Monoclinic K3NaN4F2 from first principles

K3NaN4F2 was derived from K2N2Cl (C2/m) by replacing 25% of the K by Na in an ordered pattern, then replacing Cl by F.

The DFT code relaxed the cell in r2SCAN, with the DFT code's soft PAW datasets, plane waves to 500 eV, Gaussian smearing of 0.1 eV. A copy was also relaxed with the hybrid HSE06 and PBEsol.

Computing times, on virtual CPUs of a shared AMD EPYC server
Method | k-points | One run
r2SCAN | 8×5×8 | 2.2 min on 1 CPU
PBEsol | 8×5×8 | 67 s on 1 CPU
r2SCAN+SOC | 8×5×8 | 3 min on 2 CPUs
HSEsol | 8×5×8 | 85 s on 6 CPUs
HSE06 | 8×5×8 | 79 s on 6 CPUs
One run is the wall time to compute the 10-atom cell from scratch, at fixed geometry with those k-points, plus any analysis of its bands, orbitals and charges, which differs between methods.

HSE06 tends to make a metal's bands too wide and its moments too large, so a GGA is often nearer to measurement. The density of states is a broadened average over interpolated bands, and can be 20% or more from the value at the Fermi level itself.

The crystal is monoclinic (Cm). Its primitive cell in POSCAR format:
K3NaN4F2
1.0
0 3.6254 0
-6.7445 0 0.0402
0.6307 -1.8127 6.8608
N F Na K
4 2 1 3
Direct
0.2751 0.8487 0.5502
0.7859 0.2959 0.5718
0.2278 0.696 0.4555
0.7288 0.1584 0.4576
0.9862 0.0193 0.9725
0.4962 0.4817 0.9924
0.3984 0.1479 0.7967
0.8902 0.644 0.7805
0.1123 0.3545 0.2246
0.5991 0.8534 0.1981

Formation energy (eV/atom): r2SCAN gives −1.220, HSE06 gives −1.028, PBEsol gives −1.133
Volume per atom (Å³): r2SCAN gives 16.78, HSE06 gives 17.35, PBEsol gives 16.65
Bulk modulus (GPa): PBEsol gives 28
Density of states at E_F (states/eV per atom): r2SCAN gives 0.44, HSE06 gives 0.36, PBEsol gives 0.44
Shear modulus (GPa): PBEsol gives 15
Debye temperature from elasticity (K): PBEsol gives 329

It has no band gap in r2SCAN, and the states at the Fermi level are mainly N p. It has none in HSEsol or HSE06 either.

At 0 K, r2SCAN finds no imaginary vibration at the zone centre.